Relaxed structures: Ta3V8W

Biaxial strain was applied to Ta3V8W in the (0001) plane. Positive strain is tensile. Indices refer to the conventional cell of the ordered crystal (R3m). On the cubic axes of the simpler crystal in which Ta and W aren't told apart, (0001) is of the type {111}. The atoms and the rest of the lattice relaxed, so that the only stress is the imposed one.

Ta3V8W (R3m), -2.4% biaxial strain in the (0001) plane, relaxed in PBE (VASP):
{"group": "R3m", "cell": {"a": 4.897, "c": 25.257}, "sites": [["Ta", "3a", 0, 0, 0.0008], ["Ta", "3a", 0, 0, 0.4995], ["Ta", "3a", 0, 0, 0.8749], ["V", "3a", 0, 0, 0.1871], ["V", "3a", 0, 0, 0.6878], ["V", "9b", 0.0001, 0.5001, 0.9382], ["V", "9b", 0.1669, 0.3337, 0.7701], ["W", "3a", 0, 0, 0.3751]]}

Ta3V8W (R3m), -1.2% biaxial strain in the (0001) plane, relaxed in PBE (VASP):
{"group": "R3m", "cell": {"a": 4.957, "c": 24.951}, "sites": [["Ta", "3a", 0, 0, 0.1251], ["Ta", "3a", 0, 0, 0.5006], ["Ta", "3a", 0, 0, 0.9993], ["V", "3a", 0, 0, 0.3122], ["V", "3a", 0, 0, 0.8128], ["V", "9b", 0.0005, 0.5002, 0.5632], ["V", "9b", 0.1668, 0.3336, 0.3951], ["W", "3a", 0, 0, 0.6249]]}

Ta3V8W (R3m), +1.2% biaxial strain in the (0001) plane, relaxed in PBE (VASP):
{"group": "R3m", "cell": {"a": 5.077, "c": 24.273}, "sites": [["Ta", "3a", 0, 0, 0.0005], ["Ta", "3a", 0, 0, 0.4993], ["Ta", "3a", 0, 0, 0.875], ["V", "3a", 0, 0, 0.1873], ["V", "3a", 0, 0, 0.6877], ["V", "9b", 0.0006, 0.5003, 0.9383], ["V", "9b", 0.167, 0.334, 0.7702], ["W", "3a", 0, 0, 0.375]]}

Ta3V8W (R3m), +2.4% biaxial strain in the (0001) plane, relaxed in PBE (VASP):
{"group": "R3m", "cell": {"a": 5.138, "c": 23.966}, "sites": [["Ta", "3a", 0, 0, 0.0004], ["Ta", "3a", 0, 0, 0.4992], ["Ta", "3a", 0, 0, 0.8749], ["V", "3a", 0, 0, 0.1872], ["V", "3a", 0, 0, 0.6877], ["V", "9b", 0.0008, 0.5004, 0.9383], ["V", "9b", 0.167, 0.334, 0.7702], ["W", "3a", 0, 0, 0.375]]}

Ta3V8W (R3m), +2.4% biaxial strain in the (0001) plane, other dimensions held, relaxed in PBE (VASP):
{"group": "R3m", "cell": {"a": 5.138, "c": 24.62}, "sites": [["Ta", "3a", 0, 0, 0.0005], ["Ta", "3a", 0, 0, 0.4992], ["Ta", "3a", 0, 0, 0.875], ["V", "3a", 0, 0, 0.1872], ["V", "3a", 0, 0, 0.6877], ["V", "9b", 0.0006, 0.5003, 0.9383], ["V", "9b", 0.167, 0.3341, 0.7701], ["W", "3a", 0, 0, 0.375]]}
